Relaxed structures: MgGeO3

In MgGeO3, one Mg atom in 8 (site 1 of 2) was replaced by Cu or Cd. All runs used one cell of 40 atoms, in which the atoms and the lattice relaxed.

Cu substituting for Mg (site 1 of 2) in MgGeO3 (C2/c), 1 in 8, spin-polarized, relaxed in HSE06:
{"group": "C2", "cell": {"a": 12.808, "b": 8.897, "c": 9.615, "beta": 127.21}, "sites": [["Cu", "2a", 0, 0.2184, 0], ["Ge", "4c", 0.0189, 0.0338, 0.3184], ["Ge", "4c", 0.0194, 0.5275, 0.8205], ["Ge", "4c", 0.2298, 0.72, 0.4305], ["Ge", "4c", 0.2341, 0.219, 0.9309], ["Mg", "2a", 0, 0.8576, 0], ["Mg", "2b", 0, 0.356, 0.5], ["Mg", "2b", 0, 0.719, 0.5], ["Mg", "4c", 0.2491, 0.892, 0.7517], ["Mg", "4c", 0.2497, 0.5337, 0.7509], ["O", "4c", 0.0582, 0.5322, 0.6759], ["O", "4c", 0.0587, 0.0393, 0.1737], ["O", "4c", 0.0647, 0.8843, 0.6827], ["O", "4c", 0.066, 0.3779, 0.1808], ["O", "4c", 0.0769, 0.6916, 0.2166], ["O", "4c", 0.0786, 0.1961, 0.7183], ["O", "4c", 0.1716, 0.5534, 0.035], ["O", "4c", 0.1729, 0.0569, 0.5319], ["O", "4c", 0.1818, 0.8678, 0.0684], ["O", "4c", 0.1845, 0.3685, 0.5666], ["O", "4c", 0.1894, 0.7161, 0.5735], ["O", "4c", 0.202, 0.2146, 0.081]]}

Cu substituting for Mg (site 1 of 2) in MgGeO3 (C2/c), 1 in 8, spin-polarized, relaxed in PBEsol:
{"group": "C2", "cell": {"a": 12.76, "b": 8.936, "c": 9.621, "beta": 127.17}, "sites": [["Cu", "2a", 0, 0.2177, 0], ["Ge", "4c", 0.0197, 0.0301, 0.3202], ["Ge", "4c", 0.0209, 0.5298, 0.8207], ["Ge", "4c", 0.2298, 0.2204, 0.9288], ["Ge", "4c", 0.2301, 0.7203, 0.4301], ["Mg", "2a", 0, 0.8546, 0], ["Mg", "2b", 0, 0.355, 0.5], ["Mg", "2b", 0, 0.7177, 0.5], ["Mg", "4c", 0.2488, 0.0336, 0.249], ["Mg", "4c", 0.2492, 0.3946, 0.2489], ["O", "4c", 0.0594, 0.0332, 0.1748], ["O", "4c", 0.0601, 0.5346, 0.6752], ["O", "4c", 0.0659, 0.3796, 0.1838], ["O", "4c", 0.0668, 0.8811, 0.6838], ["O", "4c", 0.0753, 0.1959, 0.7135], ["O", "4c", 0.0755, 0.6948, 0.214], ["O", "4c", 0.1745, 0.0548, 0.5361], ["O", "4c", 0.1747, 0.5543, 0.0369], ["O", "4c", 0.1835, 0.8692, 0.0668], ["O", "4c", 0.1837, 0.3697, 0.5661], ["O", "4c", 0.1904, 0.7157, 0.5751], ["O", "4c", 0.192, 0.2157, 0.0762]]}

Cu substituting for Mg (site 1 of 2) in MgGeO3 (C2/c), 1 in 8, spin-polarized, relaxed in r2SCAN:
{"group": "C2", "cell": {"a": 12.831, "b": 8.87, "c": 9.595, "beta": 127.35}, "sites": [["Cu", "2a", 0, 0.2177, 0], ["Ge", "4c", 0.0193, 0.0335, 0.3192], ["Ge", "4c", 0.0202, 0.5271, 0.8214], ["Ge", "4c", 0.2294, 0.7203, 0.4298], ["Ge", "4c", 0.2336, 0.2196, 0.9303], ["Mg", "2a", 0, 0.8563, 0], ["Mg", "2b", 0, 0.3551, 0.5], ["Mg", "2b", 0, 0.7181, 0.5], ["Mg", "4c", 0.2491, 0.8928, 0.7515], ["Mg", "4c", 0.2499, 0.5345, 0.751], ["O", "4c", 0.0587, 0.5324, 0.676], ["O", "4c", 0.0591, 0.0392, 0.174], ["O", "4c", 0.0649, 0.8835, 0.6832], ["O", "4c", 0.066, 0.3768, 0.1813], ["O", "4c", 0.0757, 0.6925, 0.2143], ["O", "4c", 0.0774, 0.1971, 0.7159], ["O", "4c", 0.1728, 0.5526, 0.0374], ["O", "4c", 0.1741, 0.0558, 0.5344], ["O", "4c", 0.1816, 0.8688, 0.068], ["O", "4c", 0.1843, 0.3694, 0.5658], ["O", "4c", 0.1891, 0.7159, 0.5733], ["O", "4c", 0.2017, 0.2147, 0.0807]]}

Cd substituting for Mg (site 1 of 2) in MgGeO3 (C2/c), 1 in 8, relaxed in HSE06:
{"group": "C2", "cell": {"a": 12.775, "b": 9.083, "c": 9.697, "beta": 126.98}, "sites": [["Cd", "2a", 0, 0.218, 0], ["Ge", "4c", 0.0178, 0.5363, 0.8151], ["Ge", "4c", 0.0198, 0.0288, 0.3218], ["Ge", "4c", 0.2317, 0.7201, 0.4306], ["Ge", "4c", 0.2341, 0.2179, 0.9323], ["Mg", "2a", 0, 0.8541, 0], ["Mg", "2b", 0, 0.3578, 0.5], ["Mg", "2b", 0, 0.7183, 0.5], ["Mg", "4c", 0.2467, 0.8939, 0.7452], ["Mg", "4c", 0.2476, 0.5287, 0.7469], ["O", "4c", 0.0579, 0.5352, 0.6726], ["O", "4c", 0.064, 0.0207, 0.1842], ["O", "4c", 0.0649, 0.884, 0.678], ["O", "4c", 0.0741, 0.3941, 0.1965], ["O", "4c", 0.0773, 0.6975, 0.2199], ["O", "4c", 0.0779, 0.1914, 0.7247], ["O", "4c", 0.1689, 0.5572, 0.0294], ["O", "4c", 0.1715, 0.0593, 0.5332], ["O", "4c", 0.1821, 0.3645, 0.568], ["O", "4c", 0.1846, 0.8662, 0.0696], ["O", "4c", 0.1918, 0.7153, 0.5737], ["O", "4c", 0.2062, 0.2149, 0.0868]]}

Cd substituting for Mg (site 1 of 2) in MgGeO3 (C2/c), 1 in 8, relaxed in PBEsol:
{"group": "C2", "cell": {"a": 12.831, "b": 9.064, "c": 9.677, "beta": 127.12}, "sites": [["Cd", "2a", 0, 0.2173, 0], ["Ge", "4c", 0.0186, 0.5353, 0.8159], ["Ge", "4c", 0.0203, 0.0283, 0.3227], ["Ge", "4c", 0.231, 0.7209, 0.4301], ["Ge", "4c", 0.2334, 0.2187, 0.931], ["Mg", "2a", 0, 0.8519, 0], ["Mg", "2b", 0, 0.3541, 0.5], ["Mg", "2b", 0, 0.7175, 0.5], ["Mg", "4c", 0.2473, 0.8965, 0.7466], ["Mg", "4c", 0.2478, 0.53, 0.7469], ["O", "4c", 0.0584, 0.5349, 0.672], ["O", "4c", 0.0644, 0.0207, 0.1836], ["O", "4c", 0.0656, 0.8826, 0.6794], ["O", "4c", 0.0744, 0.3919, 0.1978], ["O", "4c", 0.0755, 0.6988, 0.2166], ["O", "4c", 0.076, 0.1937, 0.7203], ["O", "4c", 0.1708, 0.5552, 0.0334], ["O", "4c", 0.1732, 0.0578, 0.5368], ["O", "4c", 0.1818, 0.3661, 0.567], ["O", "4c", 0.184, 0.8678, 0.0686], ["O", "4c", 0.1915, 0.7154, 0.5747], ["O", "4c", 0.2058, 0.2148, 0.0872]]}

Cd substituting for Mg (site 1 of 2) in MgGeO3 (C2/c), 1 in 8, relaxed in r2SCAN:
{"group": "C2", "cell": {"a": 12.804, "b": 9.051, "c": 9.667, "beta": 127.15}, "sites": [["Cd", "2a", 0, 0.217, 0], ["Ge", "4c", 0.0187, 0.5358, 0.8163], ["Ge", "4c", 0.0206, 0.0285, 0.3231], ["Ge", "4c", 0.2309, 0.7205, 0.4296], ["Ge", "4c", 0.2333, 0.2184, 0.9308], ["Mg", "2a", 0, 0.8527, 0], ["Mg", "2b", 0, 0.3554, 0.5], ["Mg", "2b", 0, 0.7175, 0.5], ["Mg", "4c", 0.2471, 0.8956, 0.7462], ["Mg", "4c", 0.2475, 0.5297, 0.7466], ["O", "4c", 0.0584, 0.5351, 0.6728], ["O", "4c", 0.0646, 0.0204, 0.1848], ["O", "4c", 0.0651, 0.8833, 0.6787], ["O", "4c", 0.0742, 0.3933, 0.1972], ["O", "4c", 0.0756, 0.6984, 0.217], ["O", "4c", 0.0761, 0.1929, 0.7212], ["O", "4c", 0.1707, 0.5559, 0.0328], ["O", "4c", 0.1731, 0.0583, 0.5363], ["O", "4c", 0.1821, 0.3652, 0.5675], ["O", "4c", 0.1845, 0.8672, 0.0692], ["O", "4c", 0.1915, 0.7152, 0.5737], ["O", "4c", 0.2061, 0.2148, 0.0865]]}
